Crystal record: SrCaCu4Si4 (Cmmm)

This crystal was modelled from SrCu2Si2 (I4/mmm) by replacing 50% of the Sr by Ca in an ordered pattern.

VASP relaxed the cell in PBEsol, with PBE PAW potentials (Si, Ca_sv, Cu, Sr_sv), a 500 eV cutoff, Gaussian smearing of 0.1 eV. A copy was also relaxed with the machine-learned potential PET-OMAD-S.

Computing times, on virtual CPUs of a shared Intel Xeon server
Method | k-points | One run
PBEsol (VASP) | 7×7×6 | 2.5 min on 2 CPUs
PET-OMAD-S | n/a | under 1 s on 1 CPU
One run is the wall time to compute the 10-atom cell from scratch, at fixed geometry with those k-points, plus any analysis of its bands, orbitals and charges, which differs between methods.

The thermal expansion is from quasi-harmonic theory to first order, for the perfect crystal. Against 85 measured crystals, PBEsol's mean coefficient was typically 8% off in insulators and 12% in metals, mostly too low, and one time in ten a quarter off or more. The phonons were computed in supercells, with k-meshes of their own and a smearing of 0.3 eV. The learned potential's expansion is only a rough guide: typically 10% off PBEsol's, and at times a third or more. A metal's electrons add a small part, which the learned potential leaves out. The heat capacity is that of harmonic phonons and any free electrons at the static lattice, with the work of expansion. Against 97 measured crystals, PBEsol's heat capacity was typically 1.5% off, and one time in ten 5% or more.

Orthorhombic, Cmmm (No. 65), with a = 5.762 Å, b = 9.800 Å, c = 5.789 Å
Si 4i (0, 0.378, 0), 4j (0, 0.123, 1/2)
Cu 8m (1/4, 1/4, 0.247)
Ca 2a (0, 0, 0)
Sr 2c (0, 1/2, 1/2)

At 0 K, PBEsol finds no imaginary vibration at the zone centre. Its PBEsol energy of mixing from SrCu2Si2 and CaCu2Si2 in the I4/mmm structure is +5 meV/atom.

Property | Method and value
Formation energy (eV/atom) | PBEsol gives −0.421, PET-OMAD-S gives −0.427
Volume per atom (Å³) | PBEsol gives 16.35, PET-OMAD-S gives 16.29
Mean linear thermal expansion coefficient at 300 K (10⁻⁶/K) | PBEsol gives 12.8, PET-OMAD-S gives 12.5
Heat capacity at constant pressure at 300 K (J/(K·mol of atoms)) | PBEsol gives 23.4, PET-OMAD-S gives 23.1

It has no band gap in PBEsol.